Relaxed structures: Ta2NbGe6

Films of Ta2NbGe6 with (001) faces were cut to different thicknesses. Each has the bulk's composition, and bare surfaces. Indices refer to the conventional cell of the ordered crystal (C222). On the hexagonal axes of the simpler crystal in which Nb and Ta aren't told apart, (001) is of the type {0001}. The in-plane lattice was held at the bulk's, and all atoms relaxed.

The (001) surface of Ta2NbGe6 (C222), 20.5 Å film, relaxed in PBE (Quantum ESPRESSO):
27
Lattice="4.9993 0 0 -2.4994 4.3297 0 0 0 31.2047" pbc="T T F"
Ge 0.096 1.566 6.286
Ge 2.404 2.763 6.286
Ta 2.5 0 6.651
Ge 3.828 0.74 8.718
Ge -1.328 3.59 8.718
Nb 1.25 2.165 8.838
Ge 1.248 0.684 11.03
Ge 1.252 3.646 11.03
Ta -1.25 2.165 11.067
Ta 2.5 0 13.333
Ge 0.013 1.418 13.32
Ge 2.487 2.912 13.32
Ge 3.775 0.707 15.602
Nb 1.25 2.165 15.602
Ge -1.275 3.623 15.602
Ge 1.222 0.72 17.885
Ta -1.25 2.165 17.872
Ge 1.278 3.61 17.885
Ta 2.5 0 20.137
Ge -0.032 1.423 20.174
Ge 2.531 2.907 20.174
Nb 1.25 2.165 22.366
Ge 3.773 0.645 22.487
Ge -1.273 3.685 22.487
Ta -1.25 2.165 24.553
Ge 1.308 0.867 24.919
Ge 1.191 3.463 24.919
